Computed properties of PbCo2ZrO6 (P4/mmm)

This crystal was built from BaCo2ZrO6 (P4/mmm; itself made from NdCoO3 by substitution) by replacing Ba by Pb.

The geometry is from PBEsol (VASP, 520 eV cutoff) under symmetry constraints. Single-point runs followed with PBE+U (GPAW; U = 3.3 eV on Co 3d). Values from the machine-learned potential SevenNet-0 follow a separate relaxation.

Computing times, on virtual CPUs of a shared server
Method | k-points | One run
PBEsol (VASP) | 9×9×5 | not given
PBE+U (GPAW) | 9×9×5 | 2.5 min on 6 CPUs
SevenNet-0 | n/a | under 1 s on 1 CPU
One run is the wall time to compute the 10-atom cell from scratch, at fixed geometry with those k-points, plus any analysis of its bands, orbitals and charges, which differs between methods.

A machine-learned potential finds that this structure, once disturbed, distorts and gains at least 195 meV per atom. The density of states is a broadened average over interpolated bands, and can be 20% or more from the value at the Fermi level itself. PBEsol often misses the gap of magnetic compounds like this one. The spins were started parallel, and another order may lie lower.

Property | Method and value
Formation energy (eV/atom) | PBEsol gives −1.577
Spin moment per atom (μB) | PBEsol gives 0.04, PBE+U gives 0.40
Volume per atom (Å³) | PBEsol gives 10.11, SevenNet-0 gives 10.81
Density of states at E_F (states/eV per atom) | PBEsol gives 0.48, PBE+U gives 0.12

It has no band gap in PBEsol, and the states at the Fermi level are mainly Co d. With 12×12×6 k-points in place of 9×9×5, PBEsol gives a spin moment per atom of 0.00 μB.

At 0 K, SevenNet-0 finds it unstable, with imaginary vibration at the zone centre (down to 222i cm⁻¹).

The crystal is tetragonal, P4/mmm (No. 123), with a = 3.645 Å, c = 7.612 Å. Its sites are O 1c (1/2, 1/2, 0), 4i (0, 1/2, 0.201), 1d (1/2, 1/2, 1/2); Co 2h (1/2, 1/2, 0.247); Zr 1a (0, 0, 0); Pb 1b (0, 0, 1/2).